Relaxed structures: HfS2

Superlattices of HfS2 and SnS2 were built with (0001) interfaces. Each has n planes of Hf and then n of Sn, and n was varied. Each stands free: its atoms and lattice relaxed, so the two kinds of layer share one in-plane lattice. The two pure crystals are given unstrained, in the same structure.

HfSnS4 (P-3m1), 1 + 1 superlattice, relaxed in r2SCAN+D3(BJ):
{"group": "P-3m1", "cell": {"a": 3.644, "c": 11.829}, "sites": [["Hf", "1b", 0, 0, 0.5], ["S", "2d", "1/3", "2/3", 0.124], ["S", "2d", "1/3", "2/3", 0.6209], ["Sn", "1a", 0, 0, 0]]}

HfSnS4 (P-3m1), 1 + 1 superlattice, relaxed in rVV10:
{"group": "P-3m1", "cell": {"a": 3.701, "c": 11.731}, "sites": [["Hf", "1b", 0, 0, 0.5], ["S", "2d", "1/3", "2/3", 0.128], ["S", "2d", "1/3", "2/3", 0.6228], ["Sn", "1a", 0, 0, 0]]}

HfSnS4 (P-3m1), 2 + 2 superlattice, relaxed in r2SCAN+D3(BJ):
{"group": "P-3m1", "cell": {"a": 3.644, "c": 23.668}, "sites": [["Hf", "2c", 0, 0, 0.376], ["S", "2d", "1/3", "2/3", 0.1881], ["S", "2d", "1/3", "2/3", 0.4364], ["S", "2d", "1/3", "2/3", 0.6844], ["S", "2d", "1/3", "2/3", 0.9359], ["Sn", "2c", 0, 0, 0.1261]]}

HfSnS4 (P-3m1), 2 + 2 superlattice, relaxed in rVV10:
{"group": "P-3m1", "cell": {"a": 3.702, "c": 23.44}, "sites": [["Hf", "2c", 0, 0, 0.3759], ["S", "2d", "1/3", "2/3", 0.1897], ["S", "2d", "1/3", "2/3", 0.4372], ["S", "2d", "1/3", "2/3", 0.6856], ["S", "2d", "1/3", "2/3", 0.9385], ["Sn", "2c", 0, 0, 0.1256]]}
